Relaxed structures: Zn5Ga

The amount of Al in Zn5Ga was varied, by putting it in place of one Zn atom (site 2 of 3) in cells of 24 and 6 atoms. In each cell the atoms and the lattice relaxed.

Al substituting for Zn (site 2 of 3) in Zn5Ga (P-6m2), 5% Al, relaxed in PBEsol (GPAW):
{"group": "P3m1", "cell": {"a": 5.419, "c": 14.024}, "sites": [["Al", "1a", 0, 0, 0.34], ["Ga", "1a", 0, 0, 0.9923], ["Ga", "3d", 0.0002, 0.5001, 0.0001], ["Zn", "1a", 0, 0, 0.6611], ["Zn", "1b", "1/3", "2/3", 0.1804], ["Zn", "1b", "1/3", "2/3", 0.5015], ["Zn", "1b", "1/3", "2/3", 0.82], ["Zn", "3d", 0.0005, 0.5002, 0.6602], ["Zn", "3d", 0.3332, 0.1666, 0.5027], ["Zn", "3d", 0.3333, 0.1667, 0.1773], ["Zn", "3d", 0.3348, 0.1674, 0.8196], ["Zn", "3d", 0.5006, 0.0012, 0.3416]]}

Al substituting for Zn (site 2 of 3) in Zn5Ga (P-6m2), 20% Al, relaxed in PBEsol (GPAW):
6
Lattice="2.3974 0 -1.3841 -2.3974 0 -1.3841 0 13.7423 0" pbc="T T T"
Zn -0.799 2.348 -1.384
Al 0.799 4.677 -1.384
Zn -0.799 6.967 -1.384
Zn 0.799 9.134 -1.384
Zn -0.799 11.307 -1.384
Ga 0.799 13.665 -1.384
